Relaxed structures: BaSn

Films of BaSn with (001) faces were cut to different thicknesses. Each has the bulk's composition, and bare surfaces. The in-plane lattice was held at the bulk's, and all atoms relaxed.

BaSn (Cmcm), relaxed in PBE (GPAW):
{"group": "Cmcm", "cell": {"a": 5.354, "b": 12.75, "c": 4.725}, "sites": [["Ba", "4c", 0, 0.1355, 0.75], ["Sn", "4c", 0, 0.4272, 0.75]]}

The (001) surface of BaSn (Cmcm), 4.7 Å film, relaxed in PBE (GPAW):
4
Lattice="6.9136 0.0097 0 -2.0796 4.933 0 0 0 15.3636" pbc="T T F"
Ba 3.292 4.293 6.377
Sn -0.159 2.838 6.632
Sn 4.993 2.105 8.732
Ba 1.542 0.65 8.986

The (001) surface of BaSn (Cmcm), 9.5 Å film, relaxed in PBE (GPAW):
8
Lattice="6.9136 0.0097 0 -2.0796 4.933 0 0 0 20.0908" pbc="T T F"
Ba 3.335 4.311 6.33
Sn -0.17 2.833 6.501
Sn 5.094 2.148 8.804
Ba 1.666 0.702 8.86
Ba 3.168 4.241 11.231
Sn -0.26 2.795 11.287
Sn 5.003 2.109 13.59
Ba 1.499 0.632 13.761

The (001) surface of BaSn (Cmcm), 14.2 Å film, relaxed in PBE (GPAW):
12
Lattice="6.9136 0.0097 0 -2.0796 4.933 0 0 0 24.818" pbc="T T F"
Ba 3.338 4.312 6.282
Sn -0.214 2.815 6.478
Ba 1.68 0.708 8.775
Sn 5.091 2.146 8.807
Sn -0.199 2.821 11.205
Ba 3.255 4.277 11.204
Ba 1.579 0.666 13.614
Sn 5.033 2.122 13.613
Sn -0.257 2.797 16.011
Ba 3.154 4.235 16.043
Sn 5.048 2.128 18.34
Ba 1.496 0.631 18.536

The (001) surface of BaSn (Cmcm), 18.9 Å film, relaxed in PBE (GPAW):
16
Lattice="6.9136 0.0097 0 -2.0796 4.933 0 0 0 29.5453" pbc="T T F"
Ba 3.338 4.312 6.284
Sn -0.22 2.812 6.475
Ba 1.666 0.702 8.754
Sn 5.072 2.138 8.804
Sn -0.206 2.818 11.199
Ba 3.251 4.275 11.166
Ba 1.587 0.669 13.57
Sn 5.026 2.119 13.59
Sn -0.192 2.824 15.955
Ba 3.247 4.274 15.975
Sn 5.04 2.125 18.347
Ba 1.583 0.667 18.379
Sn -0.238 2.804 20.741
Ba 3.168 4.241 20.791
Sn 5.054 2.131 23.071
Ba 1.496 0.631 23.262
